Relaxed structures: GaP

The outermost plane of P on both faces of a (110) film of GaP was replaced by N, As or Sb. The film has 8 atoms in its cell. They relaxed, at the in-plane lattice that an earlier step gave it.

A (110) film of GaP, about 8 Å thick, relaxed in PBEsol (VASP):
8
Lattice="5.4372 0 0 0 3.8447 0 0 0 18.7649" pbc="T T F"
P 4.092 0 6.278
Ga 2.973 1.922 6.942
Ga 5.3 0 8.31
P 1.228 1.922 8.467
P 3.946 0 10.298
Ga 2.581 1.922 10.455
Ga 0.255 0 11.823
P 1.373 1.922 12.487

A (110) film of GaP, about 8 Å thick, relaxed in LDA (GPAW):
8
Lattice="5.4372 0 0 0 3.8447 0 0 0 18.7649" pbc="T T F"
P 4.097 0 6.279
Ga 2.974 1.922 6.946
Ga 5.297 0 8.313
P 1.225 1.922 8.469
P 3.944 0 10.295
Ga 2.578 1.922 10.452
Ga 0.256 0 11.819
P 1.378 1.922 12.486

A (110) film of GaP, about 8 Å thick, with N for the outermost P, relaxed in PBEsol (VASP):
8
Lattice="5.4372 0 0 0 3.8447 0 0 0 19.2156" pbc="T T F"
N 3.884 0 7.211
Ga 3.196 1.922 7.302
Ga 5.279 0 8.515
P 1.234 1.922 8.581
P 3.952 0 10.635
Ga 2.561 1.922 10.701
Ga 0.477 0 11.914
N 1.166 1.922 12.005

A (110) film of GaP, about 8 Å thick, with N for the outermost P, relaxed in LDA (GPAW):
8
Lattice="5.4372 0 0 0 3.8447 0 0 0 19.2156" pbc="T T F"
N 3.871 0 7.226
Ga 3.197 1.922 7.298
Ga 5.285 0 8.538
P 1.24 1.922 8.582
P 3.959 0 10.634
Ga 2.567 1.922 10.678
Ga 0.478 0 11.917
N 1.152 1.922 11.989

A (110) film of GaP, about 8 Å thick, with As for the outermost P, relaxed in PBEsol (VASP):
8
Lattice="5.4372 0 0 0 3.8447 0 0 0 19.2156" pbc="T T F"
As 4.13 0 6.358
Ga 2.931 1.922 7.14
Ga 5.303 0 8.533
P 1.229 1.922 8.71
P 3.947 0 10.505
Ga 2.585 1.922 10.682
Ga 0.212 0 12.075
As 1.411 1.922 12.857

A (110) film of GaP, about 8 Å thick, with As for the outermost P, relaxed in LDA (GPAW):
8
Lattice="5.4372 0 0 0 3.8447 0 0 0 19.2156" pbc="T T F"
As 4.129 0 6.376
Ga 2.938 1.922 7.147
Ga 5.3 0 8.535
P 1.226 1.922 8.711
P 3.944 0 10.504
Ga 2.581 1.922 10.681
Ga 0.219 0 12.069
As 1.411 1.922 12.84

A (110) film of GaP, about 8 Å thick, with Sb for the outermost P, relaxed in PBEsol (VASP):
8
Lattice="5.4372 0 0 0 3.8447 0 0 0 19.2156" pbc="T T F"
Sb 4.187 0 6.1
Ga 2.853 1.922 7.109
Ga 5.318 0 8.517
P 1.234 1.922 8.75
P 3.953 0 10.466
Ga 2.6 1.922 10.699
Ga 0.135 0 12.107
Sb 1.468 1.922 13.116

A (110) film of GaP, about 8 Å thick, with Sb for the outermost P, relaxed in LDA (GPAW):
8
Lattice="5.4372 0 0 0 3.8447 0 0 0 19.2156" pbc="T T F"
Sb 4.181 0 6.138
Ga 2.865 1.922 7.113
Ga 5.315 0 8.519
P 1.232 1.922 8.749
P 3.95 0 10.467
Ga 2.597 1.922 10.697
Ga 0.147 0 12.102
Sb 1.462 1.922 13.078
